Tetragonal RbNaCa2P2 from first principles

This crystal was built from RbNaMg2P2 (P4mm) by replacing Mg by Ca.

How was it computed?
We optimised the atoms and lattice with plane-wave r2SCAN in our DFT code, keeping the symmetry. We then ran the hybrid HSE06 (our DFT code) on the result. For comparison we relaxed it with PBEsol (our DFT code) and the machine-learned potential PET-MAD-S 1.6.

Computing times, on virtual CPUs of a shared AMD EPYC server
Method | k-points | One run
r2SCAN (our DFT code) | 6×6×4 | 42 s on 1 CPU
PBEsol (our DFT code) | 6×6×4 | 22 s on 1 CPU
r2SCAN+D4 (our DFT code) | 6×6×4 | 24 s on 1 CPU
MS1 (VASP) | 6×6×4 | not given
DD-RSH-CAM (VASP) | 4×4×2 | not given
HSE06 (our DFT code) | 4×4×2 | 36 s on 1 CPU
PET-MAD-S 1.6 | n/a | under 1 s on 1 CPU
One run is the wall time to compute the 6-atom cell from scratch, at fixed geometry with those k-points, plus any analysis of its bands, orbitals and charges, which differs between methods. One run of DD-RSH-CAM (VASP) leaves out the run for its permittivity.

The cell's proportions changed by 23% as it relaxed. A machine-learned potential finds that this structure, once disturbed, distorts and gains at least 43 meV per atom. The formation energy's elemental references include orthorhombic P.

Where are the atoms?
The crystal is tetragonal (P4mm). Its primitive cell in extended XYZ format, in Å:
6
Lattice="5.0323 0 0 0 5.0323 0 0 0 7.3068" pbc="T T T"
Na 2.516 2.516 1.687
Ca 2.516 0 4.631
Ca 0 2.516 4.631
P 0 0 3.312
P 2.516 2.516 6.084
Rb 0 0 0.089

What does the calculation predict?
Property | r2SCAN | HSE06 | PBEsol | PET-MAD-S 1.6
Band gap (eV) | 1.55 | 1.76 | 1.11 | n/a
Formation energy (eV/atom) | −0.901 | n/a | −0.742 | −0.906
Volume per atom (Å³) | 30.84 | n/a | 29.97 | 30.63
Harmonic-mean hole mass (m_e) | 0.83 | n/a | 0.71 | n/a
Mean electronic permittivity | 5.35 | n/a | n/a | n/a
Highest TO phonon at Γ (cm⁻¹) | 264 | n/a | 263 | 268

In r2SCAN the valence edge is mainly P p.

What is known of its stability?
At 0 K, r2SCAN finds a vibration that is very soft or unstable.